Relaxed structures: Zr4CN3

Films of Zr4CN3 with (11-20) faces were cut to different thicknesses. Each has the bulk's composition, and bare surfaces. Indices refer to the conventional cell of the ordered crystal (R-3m). On the cubic axes of the simpler crystal in which C and N aren't told apart, (11-20) is of the type {110}. The in-plane lattice was held at the bulk's, and all atoms relaxed.

The (11-20) surface of Zr4CN3 (R-3m), 4.9 Å film, relaxed in PBE (Quantum ESPRESSO):
24
Lattice="10.84 0.0001 0 -0.9873 5.5796 0 0 0 16.2732" pbc="T T F"
C -0.494 2.79 6.466
N 5.42 0 6.595
Zr 9.347 0.647 6.621
N 2.538 1.463 6.597
N 7.315 4.116 6.597
Zr 0.505 4.933 6.621
Zr 6.445 2.133 6.651
Zr 3.408 3.446 6.651
C 0 0 8.137
Zr 3.964 0.694 8.137
N 7.889 1.371 8.137
Zr 0.959 2.118 8.137
N 4.926 2.79 8.137
Zr 8.894 3.462 8.137
N 1.964 4.209 8.137
Zr 5.889 4.886 8.137
Zr 6.445 2.133 9.623
Zr 3.408 3.446 9.623
N 5.42 0 9.678
Zr 9.347 0.647 9.652
N 2.538 1.463 9.676
N 7.315 4.116 9.676
Zr 0.505 4.933 9.652
C -0.494 2.79 9.807

The (11-20) surface of Zr4CN3 (R-3m), 6.5 Å film, relaxed in PBE (Quantum ESPRESSO):
32
Lattice="10.84 0.0001 0 -0.9873 5.5796 0 0 0 17.9098" pbc="T T F"
C -0.494 2.79 6.519
N 5.42 0 6.612
Zr 9.331 0.682 6.647
N 2.545 1.44 6.619
N 7.307 4.139 6.619
Zr 0.522 4.897 6.647
Zr 6.4 2.117 6.661
Zr 3.453 3.463 6.661
C 0 0 8.046
Zr 0.981 2.103 8.048
Zr 8.872 3.476 8.048
Zr 3.959 0.701 8.075
N 7.876 1.373 8.061
N 4.926 2.79 8.088
N 1.976 4.206 8.061
Zr 5.894 4.879 8.075
N 5.42 0 9.822
N 2.47 1.417 9.849
Zr 6.388 2.089 9.835
Zr 3.465 3.491 9.835
N 7.383 4.163 9.849
Zr 9.366 0.687 9.862
C -0.494 2.79 9.864
Zr 0.487 4.893 9.862
Zr 3.947 0.673 11.249
Zr 5.906 4.907 11.249
N 7.801 1.35 11.291
Zr 1.016 2.107 11.263
N 4.926 2.79 11.298
Zr 8.837 3.472 11.263
N 2.052 4.23 11.291
C 0 0 11.391

The (11-20) surface of Zr4CN3 (R-3m), 8.2 Å film, relaxed in PBE (Quantum ESPRESSO):
40
Lattice="10.84 0.0001 0 -0.9873 5.5796 0 0 0 19.5464" pbc="T T F"
C -0.494 2.79 6.501
N 5.42 0 6.647
Zr 9.339 0.688 6.634
N 2.539 1.448 6.63
N 7.314 4.132 6.63
Zr 0.514 4.891 6.634
Zr 6.42 2.127 6.682
Zr 3.433 3.452 6.682
C 0 0 8.065
Zr 3.947 0.702 8.06
N 7.872 1.379 8.084
Zr 0.959 2.102 8.071
N 4.926 2.79 8.103
Zr 8.894 3.478 8.071
N 1.981 4.2 8.084
Zr 5.906 4.877 8.06
N 5.42 0 9.773
Zr 9.366 0.691 9.773
N 2.502 1.41 9.773
Zr 6.398 2.082 9.773
C -0.494 2.79 9.773
Zr 3.455 3.497 9.773
N 7.351 4.17 9.773
Zr 0.487 4.889 9.773
N 4.926 2.79 11.443
C 0 0 11.482
Zr 3.947 0.702 11.487
N 7.872 1.379 11.462
Zr 0.959 2.102 11.475
Zr 8.894 3.478 11.475
N 1.981 4.2 11.462
Zr 5.906 4.877 11.487
N 5.42 0 12.899
Zr 9.339 0.688 12.912
N 2.539 1.448 12.916
Zr 6.42 2.127 12.865
Zr 3.433 3.452 12.865
N 7.314 4.132 12.916
Zr 0.514 4.891 12.912
C -0.494 2.79 13.046
